Relaxed structures: In2ZnN

A uniaxial stress strained In2ZnN along [100]. Positive strain is tensile. Indices refer to the conventional cell of the ordered crystal (Cmcm). The atoms and the rest of the lattice relaxed, so that the only stress is the imposed one.

In2ZnN (Cmcm), -3% uniaxial strain along [100], relaxed in r2SCAN (VASP):
{"group": "Cmcm", "cell": {"a": 3.252, "b": 16.53, "c": 4.959}, "sites": [["In", "4c", 0, 0.1011, 0.75], ["In", "4c", 0, 0.3001, 0.75], ["N", "4c", 0, 0.2953, 0.25], ["Zn", "4c", 0, 0.4627, 0.75]]}

In2ZnN (Cmcm), -3% uniaxial strain along [100], relaxed in PBEsol (VASP):
{"group": "Cmcm", "cell": {"a": 3.242, "b": 16.619, "c": 4.867}, "sites": [["In", "4c", 0, 0.1005, 0.75], ["In", "4c", 0, 0.2998, 0.75], ["N", "4c", 0, 0.2962, 0.25], ["Zn", "4c", 0, 0.462, 0.75]]}

In2ZnN (Cmcm), -1.5% uniaxial strain along [100], relaxed in r2SCAN (VASP):
{"group": "Cmcm", "cell": {"a": 3.302, "b": 16.555, "c": 4.914}, "sites": [["In", "4c", 0, 0.101, 0.75], ["In", "4c", 0, 0.2997, 0.75], ["N", "4c", 0, 0.295, 0.25], ["Zn", "4c", 0, 0.4625, 0.75]]}

In2ZnN (Cmcm), -1.5% uniaxial strain along [100], relaxed in PBEsol (VASP):
{"group": "Cmcm", "cell": {"a": 3.292, "b": 16.618, "c": 4.833}, "sites": [["In", "4c", 0, 0.1005, 0.75], ["In", "4c", 0, 0.2994, 0.75], ["N", "4c", 0, 0.2959, 0.25], ["Zn", "4c", 0, 0.462, 0.75]]}

In2ZnN (Cmcm), +1.5% uniaxial strain along [100], relaxed in r2SCAN (VASP):
{"group": "Cmcm", "cell": {"a": 3.403, "b": 16.609, "c": 4.826}, "sites": [["In", "4c", 0, 0.1007, 0.75], ["In", "4c", 0, 0.2987, 0.75], ["N", "4c", 0, 0.2944, 0.25], ["Zn", "4c", 0, 0.4619, 0.75]]}

In2ZnN (Cmcm), +1.5% uniaxial strain along [100], relaxed in PBEsol (VASP):
{"group": "Cmcm", "cell": {"a": 3.392, "b": 16.612, "c": 4.772}, "sites": [["In", "4c", 0, 0.1003, 0.75], ["In", "4c", 0, 0.2986, 0.75], ["N", "4c", 0, 0.2953, 0.25], ["Zn", "4c", 0, 0.4616, 0.75]]}

In2ZnN (Cmcm), +3% uniaxial strain along [100], relaxed in r2SCAN (VASP):
{"group": "Cmcm", "cell": {"a": 3.453, "b": 16.637, "c": 4.791}, "sites": [["In", "4c", 0, 0.1005, 0.75], ["In", "4c", 0, 0.2982, 0.75], ["N", "4c", 0, 0.2939, 0.25], ["Zn", "4c", 0, 0.4614, 0.75]]}

In2ZnN (Cmcm), +3% uniaxial strain along [100], relaxed in PBEsol (VASP):
{"group": "Cmcm", "cell": {"a": 3.442, "b": 16.616, "c": 4.745}, "sites": [["In", "4c", 0, 0.1003, 0.75], ["In", "4c", 0, 0.2982, 0.75], ["N", "4c", 0, 0.2948, 0.25], ["Zn", "4c", 0, 0.4614, 0.75]]}

In2ZnN (Cmcm), +3% uniaxial strain along [100], other dimensions held, relaxed in r2SCAN (VASP):
{"group": "Cmcm", "cell": {"a": 3.453, "b": 16.577, "c": 4.869}, "sites": [["In", "4c", 0, 0.1011, 0.75], ["In", "4c", 0, 0.2983, 0.75], ["N", "4c", 0, 0.2939, 0.25], ["Zn", "4c", 0, 0.462, 0.75]]}

In2ZnN (Cmcm), +3% uniaxial strain along [100], other dimensions held, relaxed in PBEsol (VASP):
{"group": "Cmcm", "cell": {"a": 3.442, "b": 16.611, "c": 4.802}, "sites": [["In", "4c", 0, 0.1007, 0.75], ["In", "4c", 0, 0.2981, 0.75], ["N", "4c", 0, 0.2947, 0.25], ["Zn", "4c", 0, 0.4616, 0.75]]}
